Relaxed structures: SrSbSe2F

Sheets with different numbers of (001) layers were taken from layered SrSbSe2F, stacked as in the bulk. Indices refer to the conventional cell of the ordered crystal (P4/nmm). Each sheet stands free in vacuum, and its atoms and in-plane lattice relaxed.

SrSbSe2F (P4/nmm), relaxed in r2SCAN+D3(BJ) (VASP):
{"group": "P4/nmm", "origin": 2, "cell": {"a": 4.077, "c": 14.3}, "sites": [["F", "2b", 0.25, 0.75, 0.5], ["Sb", "2c", 0.25, 0.25, 0.8691], ["Se", "2c", 0.25, 0.25, 0.109], ["Se", "2c", 0.25, 0.25, 0.6923], ["Sr", "2c", 0.25, 0.25, 0.4002]]}

A sheet of SrSbSe2F (P4/nmm), 1 layer, unstable to distortion according to a learned potential, relaxed in r2SCAN+D3(BJ) (VASP):
10
Lattice="4.0718 0 0 0 4.0718 0 0 0 24.2499" pbc="T T F"
Se 0 2.036 6.498
Sb 2.036 0 6.863
Se 2.036 0 9.378
Sr 0 2.036 10.691
F 0 0 12.125
F 2.036 2.036 12.125
Sr 2.036 0 13.559
Se 0 2.036 14.872
Sb 0 2.036 17.387
Se 2.036 0 17.752

A sheet of SrSbSe2F (P4/nmm), 1 layer, unstable to distortion according to a learned potential, relaxed in PBE+D3(BJ) (GPAW):
10
Lattice="4.0676 0 0 0 4.0676 0 0 0 24.2499" pbc="T T F"
Se 0 2.034 6.434
Sb 2.034 0 6.829
Se 2.034 0 9.354
Sr 0 2.034 10.671
F 0 0 12.125
F 2.034 2.034 12.125
Sr 2.034 0 13.579
Se 0 2.034 14.895
Sb 0 2.034 17.421
Se 2.034 0 17.816

A sheet of SrSbSe2F (P4/nmm), 2 layers, relaxed in r2SCAN+D3(BJ) (VASP):
20
Lattice="4.0733 0 0 0 4.0733 0 0 0 38.5156" pbc="T T F"
Se 0 2.037 6.46
Sb 2.037 0 6.845
Se 2.037 0 9.357
Sr 0 2.037 10.687
F 0 0 12.106
F 2.037 2.037 12.106
Sr 2.037 0 13.552
Se 0 2.037 14.862
Sb 0 2.037 17.394
Se 2.037 0 17.695
Se 0 2.037 20.82
Sb 2.037 0 21.121
Se 2.037 0 23.654
Sr 0 2.037 24.963
F 0 0 26.409
F 2.037 2.037 26.409
Sr 2.037 0 27.829
Se 0 2.037 29.158
Sb 0 2.037 31.67
Se 2.037 0 32.056

A sheet of SrSbSe2F (P4/nmm), 2 layers, relaxed in PBE+D3(BJ) (GPAW):
20
Lattice="4.07 0 0 0 4.07 0 0 0 38.5156" pbc="T T F"
Se 0 2.035 6.403
Sb 2.035 0 6.827
Se 2.035 0 9.347
Sr 0 2.035 10.689
F 0 0 12.119
F 2.035 2.035 12.119
Sr 2.035 0 13.591
Se 0 2.035 14.903
Sb 0 2.035 17.455
Se 2.035 0 17.74
Se 0 2.035 20.776
Sb 2.035 0 21.061
Se 2.035 0 23.612
Sr 0 2.035 24.924
F 0 0 26.396
F 2.035 2.035 26.396
Sr 2.035 0 27.827
Se 0 2.035 29.169
Sb 0 2.035 31.688
Se 2.035 0 32.112
